Crystal record: AuGaSeTe (P3m1)

This crystal was derived from InGaSeTe (P3m1; itself made from GaSe by substitution) by replacing In by Au.

Method
We optimised the atoms and lattice with plane-wave PBE+D3(BJ) in VASP, keeping the symmetry.

Computing times, on virtual CPUs of a shared server
Method | k-points | One run
PBE+D3(BJ) (VASP) | 10×10×2 | 3.2 min on 1 CPU
One run is the wall time to compute the 8-atom cell from scratch, at fixed geometry with those k-points, plus any analysis of its bands, orbitals and charges, which differs between methods.

A machine-learned potential finds that this structure, once disturbed, distorts and gains at least 91 meV per atom. The density of states is a broadened average over interpolated bands, and can be 20% or more from the value at the Fermi level itself.

Properties
Property | PBE+D3(BJ)
Formation energy (eV/atom) | −0.021
Volume per atom (Å³) | 27.61
Density of states at E_F (states/eV per atom) | 0.37

It has no band gap in PBE+D3(BJ), and the states at the Fermi level are mainly Au d and Te p.

Structure
The crystal is trigonal (P3m1). Its primitive cell in POSCAR format:
AuGaSeTe
1.0
3.5482 0 -2.0485
-3.5482 0 -2.0485
0 15.1967 0
Ga Se Au Te
2 2 2 2
Direct
0 0 0.0929
0 0 0.9309
0.6667 0.3333 0.1594
0.3333 0.6667 0.3534
0.6667 0.3333 0.3923
0.6667 0.3333 0.5729
0.6667 0.3333 0.8476
0.3333 0.6667 0.6505